Relaxed structures: Pt4S6SeTe

One point defect at a time was put into Pt4S6SeTe: S vacancy (site 2 of 6); Pt vacancy (site 2 of 4); Pt vacancy (site 4 of 4). The perfect cell has 36 atoms. Its lattice was held, and the atoms relaxed.

Pt4S6SeTe (P3m1), relaxed in r2SCAN+D3(BJ) (VASP):
{"group": "P3m1", "cell": {"a": 3.63, "c": 20.495}, "sites": [["Pt", "1a", 0, 0, 0.2671], ["Pt", "1a", 0, 0, 0.5031], ["Pt", "1a", 0, 0, 0.7381], ["Pt", "1a", 0, 0, 0.9847], ["S", "1b", "1/3", "2/3", 0.3248], ["S", "1b", "1/3", "2/3", 0.5607], ["S", "1c", "2/3", "1/3", 0.2093], ["S", "1c", "2/3", "1/3", 0.4456], ["S", "1c", "2/3", "1/3", 0.6795], ["S", "1c", "2/3", "1/3", 0.9241], ["Se", "1b", "1/3", "2/3", 0.8028], ["Te", "1b", "1/3", "2/3", 0.0601]]}

A neutral S vacancy (site 2 of 6) in Pt4S6SeTe (P3m1), 36-atom cell, relaxed in r2SCAN+D3(BJ) (VASP):
{"group": "P31m", "cell": {"a": 6.288, "c": 20.495}, "sites": [["Pt", "3c", 0, 0.3291, 0.5037], ["Pt", "3c", 0, 0.3336, 0.9864], ["Pt", "3c", 0, 0.3339, 0.7336], ["Pt", "3c", 0, 0.3339, 0.2708], ["S", "1a", 0, 0, 0.2137], ["S", "1a", 0, 0, 0.6738], ["S", "1a", 0, 0, 0.9252], ["S", "2b", "1/3", "2/3", 0.2128], ["S", "2b", "1/3", "2/3", 0.446], ["S", "2b", "1/3", "2/3", 0.6754], ["S", "2b", "1/3", "2/3", 0.9254], ["S", "3c", 0, 0.6692, 0.3289], ["S", "3c", 0, 0.6792, 0.5581], ["Se", "3c", 0, 0.6668, 0.7985], ["Te", "3c", 0, 0.667, 0.0615]]}

A neutral S vacancy (site 2 of 6) in Pt4S6SeTe (P3m1), 36-atom cell, relaxed in rev-vdW-DF2 (VASP):
{"group": "P31m", "cell": {"a": 6.348, "c": 19.825}, "sites": [["Pt", "3c", 0, 0.3285, 0.5036], ["Pt", "3c", 0, 0.3339, 0.9849], ["Pt", "3c", 0, 0.3341, 0.7361], ["Pt", "3c", 0, 0.3342, 0.2685], ["S", "1a", 0, 0, 0.21], ["S", "1a", 0, 0, 0.6736], ["S", "1a", 0, 0, 0.9218], ["S", "2b", "1/3", "2/3", 0.2087], ["S", "2b", "1/3", "2/3", 0.4445], ["S", "2b", "1/3", "2/3", 0.6759], ["S", "2b", "1/3", "2/3", 0.9222], ["S", "3c", 0, 0.669, 0.329], ["S", "3c", 0, 0.6809, 0.5604], ["Se", "3c", 0, 0.6674, 0.8035], ["Te", "3c", 0, 0.6675, 0.0635]]}

A neutral Pt vacancy (site 2 of 4) in Pt4S6SeTe (P3m1), 36-atom cell, relaxed in r2SCAN+D3(BJ) (VASP):
{"group": "P31m", "cell": {"a": 6.288, "c": 20.495}, "sites": [["Pt", "1a", 0, 0, 0.0061], ["Pt", "1a", 0, 0, 0.4819], ["Pt", "1a", 0, 0, 0.7488], ["Pt", "2b", "1/3", "2/3", 0.0091], ["Pt", "2b", "1/3", "2/3", 0.2537], ["Pt", "2b", "1/3", "2/3", 0.4808], ["Pt", "2b", "1/3", "2/3", 0.7488], ["S", "3c", 0, 0.335, 0.5393], ["S", "3c", 0, 0.3581, 0.3139], ["S", "3c", 0, 0.6547, 0.1932], ["S", "3c", 0, 0.6644, 0.9474], ["S", "3c", 0, 0.6668, 0.6894], ["S", "3c", 0, 0.6672, 0.4231], ["Se", "3c", 0, 0.3333, 0.8139], ["Te", "3c", 0, 0.3314, 0.0836]]}

A neutral Pt vacancy (site 2 of 4) in Pt4S6SeTe (P3m1), 36-atom cell, relaxed in rev-vdW-DF2 (VASP):
{"group": "P31m", "cell": {"a": 6.348, "c": 19.825}, "sites": [["Pt", "1a", 0, 0, 0.4897], ["Pt", "1a", 0, 0, 0.7451], ["Pt", "1a", 0, 0, 0.9994], ["Pt", "2b", "1/3", "2/3", 0.0022], ["Pt", "2b", "1/3", "2/3", 0.2561], ["Pt", "2b", "1/3", "2/3", 0.4884], ["Pt", "2b", "1/3", "2/3", 0.7451], ["S", "3c", 0, 0.3348, 0.5485], ["S", "3c", 0, 0.3579, 0.3185], ["S", "3c", 0, 0.6575, 0.194], ["S", "3c", 0, 0.6647, 0.9387], ["S", "3c", 0, 0.6669, 0.4284], ["S", "3c", 0, 0.667, 0.6839], ["Se", "3c", 0, 0.3335, 0.8128], ["Te", "3c", 0, 0.3318, 0.0805]]}

A neutral Pt vacancy (site 4 of 4) in Pt4S6SeTe (P3m1), 36-atom cell, relaxed in r2SCAN+D3(BJ) (VASP):
{"group": "P31m", "cell": {"a": 6.288, "c": 20.495}, "sites": [["Pt", "1a", 0, 0, 0.2694], ["Pt", "1a", 0, 0, 0.514], ["Pt", "1a", 0, 0, 0.9711], ["Pt", "2b", "1/3", "2/3", 0.2696], ["Pt", "2b", "1/3", "2/3", 0.5153], ["Pt", "2b", "1/3", "2/3", 0.736], ["Pt", "2b", "1/3", "2/3", 0.973], ["S", "3c", 0, 0.3331, 0.3274], ["S", "3c", 0, 0.3334, 0.5732], ["S", "3c", 0, 0.6388, 0.6758], ["S", "3c", 0, 0.6614, 0.911], ["S", "3c", 0, 0.6649, 0.4574], ["S", "3c", 0, 0.6665, 0.2114], ["Se", "3c", 0, 0.3317, 0.8013], ["Te", "3c", 0, 0.3306, 0.0489]]}

A neutral Pt vacancy (site 4 of 4) in Pt4S6SeTe (P3m1), 36-atom cell, relaxed in rev-vdW-DF2 (VASP):
{"group": "P31m", "cell": {"a": 6.348, "c": 19.825}, "sites": [["Pt", "1a", 0, 0, 0.2691], ["Pt", "1a", 0, 0, 0.5088], ["Pt", "1a", 0, 0, 0.976], ["Pt", "2b", "1/3", "2/3", 0.2692], ["Pt", "2b", "1/3", "2/3", 0.5101], ["Pt", "2b", "1/3", "2/3", 0.7359], ["Pt", "2b", "1/3", "2/3", 0.9784], ["S", "3c", 0, 0.3331, 0.3291], ["S", "3c", 0, 0.334, 0.5702], ["S", "3c", 0, 0.6392, 0.6735], ["S", "3c", 0, 0.6606, 0.9139], ["S", "3c", 0, 0.6652, 0.4507], ["S", "3c", 0, 0.6665, 0.2092], ["Se", "3c", 0, 0.3292, 0.8032], ["Te", "3c", 0, 0.3302, 0.057]]}
